Relaxed structures: Cd5Zn3SSe7

Biaxial strain was applied to Cd5Zn3SSe7 in the (0001) plane. Positive strain is tensile. Indices refer to the conventional cell of the ordered crystal (R3m). The atoms and the rest of the lattice relaxed, so that the only stress is the imposed one.

Cd5Zn3SSe7 (R3m), -1.2% biaxial strain in the (0001) plane, relaxed in PBEsol (Quantum ESPRESSO):
{"group": "R3m", "cell": {"a": 4.099, "c": 82.947}, "sites": [["Cd", "3a", 0, 0, 0.1285], ["Cd", "3a", 0, 0, 0.3734], ["Cd", "3a", 0, 0, 0.6217], ["Cd", "3a", 0, 0, 0.7509], ["Cd", "3a", 0, 0, 0.9958], ["S", "3a", 0, 0, 0.9656], ["Se", "3a", 0, 0, 0.097], ["Se", "3a", 0, 0, 0.2181], ["Se", "3a", 0, 0, 0.3419], ["Se", "3a", 0, 0, 0.4745], ["Se", "3a", 0, 0, 0.59], ["Se", "3a", 0, 0, 0.7195], ["Se", "3a", 0, 0, 0.8462], ["Zn", "3a", 0, 0, 0.2475], ["Zn", "3a", 0, 0, 0.5038], ["Zn", "3a", 0, 0, 0.8756]]}

Cd5Zn3SSe7 (R3m), -2.4% biaxial strain in the (0001) plane, relaxed in PBEsol (Quantum ESPRESSO):
{"group": "R3m", "cell": {"a": 4.049, "c": 83.751}, "sites": [["Cd", "3a", 0, 0, 0.1284], ["Cd", "3a", 0, 0, 0.3732], ["Cd", "3a", 0, 0, 0.6214], ["Cd", "3a", 0, 0, 0.7508], ["Cd", "3a", 0, 0, 0.9956], ["S", "3a", 0, 0, 0.9657], ["Se", "3a", 0, 0, 0.0973], ["Se", "3a", 0, 0, 0.2182], ["Se", "3a", 0, 0, 0.3421], ["Se", "3a", 0, 0, 0.4748], ["Se", "3a", 0, 0, 0.59], ["Se", "3a", 0, 0, 0.7197], ["Se", "3a", 0, 0, 0.8464], ["Zn", "3a", 0, 0, 0.2473], ["Zn", "3a", 0, 0, 0.5038], ["Zn", "3a", 0, 0, 0.8755]]}

Cd5Zn3SSe7 (R3m), -3.6% biaxial strain in the (0001) plane, relaxed in PBEsol (Quantum ESPRESSO):
{"group": "R3m", "cell": {"a": 4.0, "c": 84.514}, "sites": [["Cd", "3a", 0, 0, 0.1282], ["Cd", "3a", 0, 0, 0.373], ["Cd", "3a", 0, 0, 0.6211], ["Cd", "3a", 0, 0, 0.7506], ["Cd", "3a", 0, 0, 0.9953], ["S", "3a", 0, 0, 0.9658], ["Se", "3a", 0, 0, 0.0975], ["Se", "3a", 0, 0, 0.2183], ["Se", "3a", 0, 0, 0.3423], ["Se", "3a", 0, 0, 0.4751], ["Se", "3a", 0, 0, 0.5901], ["Se", "3a", 0, 0, 0.7199], ["Se", "3a", 0, 0, 0.8466], ["Zn", "3a", 0, 0, 0.2471], ["Zn", "3a", 0, 0, 0.5037], ["Zn", "3a", 0, 0, 0.8754]]}

Cd5Zn3SSe7 (R3m), -3.6% biaxial strain in the (0001) plane, other dimensions held, relaxed in PBEsol (Quantum ESPRESSO):
{"group": "R3m", "cell": {"a": 4.0, "c": 82.119}, "sites": [["Cd", "3a", 0, 0, 0.1285], ["Cd", "3a", 0, 0, 0.3731], ["Cd", "3a", 0, 0, 0.6212], ["Cd", "3a", 0, 0, 0.7508], ["Cd", "3a", 0, 0, 0.9954], ["S", "3a", 0, 0, 0.9655], ["Se", "3a", 0, 0, 0.0974], ["Se", "3a", 0, 0, 0.2181], ["Se", "3a", 0, 0, 0.342], ["Se", "3a", 0, 0, 0.475], ["Se", "3a", 0, 0, 0.5898], ["Se", "3a", 0, 0, 0.7197], ["Se", "3a", 0, 0, 0.8464], ["Zn", "3a", 0, 0, 0.2473], ["Zn", "3a", 0, 0, 0.504], ["Zn", "3a", 0, 0, 0.8756]]}
